Crystal record: Mg3ZnSe3Te (Cm)

This crystal was modelled from Zn4Se3Te (Cm; itself made from ZnSe by substitution) by replacing 75% of the Zn by Mg in an ordered pattern.

Structure relaxed by HSE06 in our DFT code. Relaxed separately: r2SCAN (our DFT code) and the machine-learned potential MACE-MPA-0.

Computing times, on virtual CPUs of a shared AMD EPYC server
Method | k-points | One run
HSE06 (our DFT code) | 4×2×4 | 91 s on 1 CPU
r2SCAN (our DFT code) | 7×4×7 | 2.1 min on 1 CPU
LAK (VASP) | 7×4×7 | not given
DD-PBE0 (VASP) | 4×3×4 | not given
MACE-MPA-0 | n/a | under 1 s on 1 CPU
One run is the wall time to compute the 8-atom cell from scratch, at fixed geometry with those k-points, plus any analysis of its bands, orbitals and charges, which differs between methods. One run of DD-PBE0 (VASP) leaves out the run for its permittivity. Semilocal runs correct the energies, forces and stresses of HSE06 (our DFT code) for a coarse k-mesh, and a single run's time leaves them out.

Spin-orbit coupling is left out of the properties listed below, though the crystal holds Te. The HSE06 k-mesh is coarse, which can put its gap about 0.05 eV off.

data_Mg3ZnSe3Te
_symmetry_space_group_name_H-M 'Cm'
_symmetry_Int_Tables_number 8
_cell_length_a 15.708
_cell_length_b 4.251
_cell_length_c 7.384
_cell_angle_alpha 90
_cell_angle_beta 118.03
_cell_angle_gamma 90
loop_
_atom_site_label
_atom_site_fract_x
_atom_site_fract_y
_atom_site_fract_z
Mg1 0.9858 0 0.6527
Mg2 0.759 0 0.1059
Mg3 0.5029 0 0.1659
Zn1 0.2506 0 0.5766
Se1 0.9435 0 0.2717
Se2 0.6928 0 0.3658
Se3 0.4303 0 0.7656
Te1 0.1852 0 0.8457

Property | Method and value
Band gap (eV) | HSE06 gives 2.47, r2SCAN gives 2.08
Formation energy (eV/atom) | HSE06 gives −1.169, r2SCAN gives −1.191, MACE-MPA-0 gives −1.022
Volume per atom (Å³) | HSE06 gives 27.20, r2SCAN gives 27.05, MACE-MPA-0 gives 28.02
Bulk modulus (GPa) | MACE-MPA-0 gives 44

In HSE06 the gap is direct. PBEsol in our DFT code disagrees on the band gap, giving 1.45 eV.

At 0 K, HSE06 finds no imaginary vibration at the zone centre. Its HSE06 energy of mixing from Zn4Se3Te and Mg4Se3Te in the Cm structure is +7 meV/atom.